Relaxed structures: Cd2SSe

In Cd2SSe, every Cd atom was replaced by Zn, Hg or Pb. Each began in the structure of Cd2SSe, and the atoms and the lattice relaxed within its symmetry.

Cd2SSe (Pmn21), relaxed in r2SCAN:
{"group": "Pmn2_1", "cell": {"a": 4.246, "b": 8.503, "c": 5.994}, "sites": [["Cd", "2a", 0, 0.3826, 0.0115], ["Cd", "2a", 0, 0.8672, 0.988], ["S", "2a", 0, 0.6195, 0.7495], ["Se", "2a", 0, 0.13, 0.751]]}

Cd2SSe (Pmn21), relaxed in PBEsol:
{"group": "Pmn2_1", "cell": {"a": 4.208, "b": 8.428, "c": 5.942}, "sites": [["Cd", "2a", 0, 0.3827, 0.0116], ["Cd", "2a", 0, 0.8668, 0.9878], ["S", "2a", 0, 0.6193, 0.7493], ["Se", "2a", 0, 0.1299, 0.7512]]}

Zn2SSe (Pmn21), relaxed in r2SCAN:
{"group": "Pmn2_1", "cell": {"a": 3.908, "b": 7.825, "c": 5.518}, "sites": [["S", "2a", 0, 0.6193, 0.7497], ["Se", "2a", 0, 0.1298, 0.7509], ["Zn", "2a", 0, 0.3836, 0.0117], ["Zn", "2a", 0, 0.8657, 0.9878]]}

Hg2SSe (Pmn21), relaxed in r2SCAN:
{"group": "Pmn2_1", "cell": {"a": 4.276, "b": 8.57, "c": 6.055}, "sites": [["Hg", "2a", 0, 0.381, 0.0136], ["Hg", "2a", 0, 0.8675, 0.9856], ["S", "2a", 0, 0.6188, 0.7504], ["Se", "2a", 0, 0.13, 0.7504]]}

Hg2SSe (Pmn21), relaxed in PBEsol:
{"group": "Pmn2_1", "cell": {"a": 4.24, "b": 8.5, "c": 6.001}, "sites": [["Hg", "2a", 0, 0.3813, 0.0129], ["Hg", "2a", 0, 0.8666, 0.9864], ["S", "2a", 0, 0.6188, 0.7499], ["Se", "2a", 0, 0.1295, 0.7509]]}

Hg2SSe (Pmn21), held on the lattice of Cd2SSe, relaxed in r2SCAN:
{"group": "Pmn2_1", "cell": {"a": 4.246, "b": 8.503, "c": 5.995}, "sites": [["Hg", "2a", 0, 0.3803, 0.0148], ["Hg", "2a", 0, 0.8673, 0.9847], ["S", "2a", 0, 0.6181, 0.7504], ["Se", "2a", 0, 0.1301, 0.7501]]}

Hg2SSe (Pmn21), held on the lattice of Cd2SSe, relaxed in PBEsol:
{"group": "Pmn2_1", "cell": {"a": 4.208, "b": 8.428, "c": 5.942}, "sites": [["Hg", "2a", 0, 0.3806, 0.0138], ["Hg", "2a", 0, 0.8661, 0.9856], ["S", "2a", 0, 0.618, 0.7498], ["Se", "2a", 0, 0.1295, 0.7507]]}
